Relaxed structures: ZrTa2N3

A uniaxial stress strained ZrTa2N3 along [001]. Positive strain is tensile. Indices refer to the conventional cell of the ordered crystal (C2/m). On the cubic axes of the simpler crystal in which Zr and Ta aren't told apart, [001] is of the type <110>. The atoms and the rest of the lattice relaxed, so that the only stress is the imposed one.

ZrTa2N3 (C2/m), -0.75% uniaxial strain along [001], relaxed in PBE (VASP):
{"group": "C2/m", "cell": {"a": 13.792, "b": 3.181, "c": 6.268, "beta": 103.07}, "sites": [["N", "4i", 0.0032, 0, 0.2511], ["N", "4i", 0.1653, 0.5, 0.0904], ["N", "4i", 0.1679, 0.5, 0.5753], ["Ta", "2b", 0, 0.5, 0], ["Ta", "2d", 0, 0.5, 0.5], ["Ta", "4i", 0.1642, 0, 0.3316], ["Zr", "4i", 0.1646, 0, 0.8316]]}

ZrTa2N3 (C2/m), +0.75% uniaxial strain along [001], relaxed in PBE (VASP):
{"group": "C2/m", "cell": {"a": 13.78, "b": 3.157, "c": 6.363, "beta": 103.27}, "sites": [["N", "4i", 0.0036, 0, 0.2512], ["N", "4i", 0.1651, 0.5, 0.0906], ["N", "4i", 0.1676, 0.5, 0.575], ["Ta", "2b", 0, 0.5, 0], ["Ta", "2d", 0, 0.5, 0.5], ["Ta", "4i", 0.165, 0, 0.332], ["Zr", "4i", 0.1648, 0, 0.8318]]}

ZrTa2N3 (C2/m), +1.5% uniaxial strain along [001], relaxed in PBE (VASP):
{"group": "C2/m", "cell": {"a": 13.783, "b": 3.141, "c": 6.41, "beta": 103.37}, "sites": [["N", "4i", 0.0037, 0, 0.2513], ["N", "4i", 0.1652, 0.5, 0.0909], ["N", "4i", 0.1677, 0.5, 0.575], ["Ta", "2b", 0, 0.5, 0], ["Ta", "2d", 0, 0.5, 0.5], ["Ta", "4i", 0.165, 0, 0.3322], ["Zr", "4i", 0.1646, 0, 0.8317]]}

ZrTa2N3 (C2/m), +1.5% uniaxial strain along [001], other dimensions held, relaxed in PBE (VASP):
{"group": "C2/m", "cell": {"a": 13.795, "b": 3.168, "c": 6.41, "beta": 103.32}, "sites": [["N", "4i", 0.0034, 0, 0.2511], ["N", "4i", 0.1652, 0.5, 0.0908], ["N", "4i", 0.1678, 0.5, 0.5749], ["Ta", "2b", 0, 0.5, 0], ["Ta", "2d", 0, 0.5, 0.5], ["Ta", "4i", 0.1646, 0, 0.3319], ["Zr", "4i", 0.1647, 0, 0.8316]]}
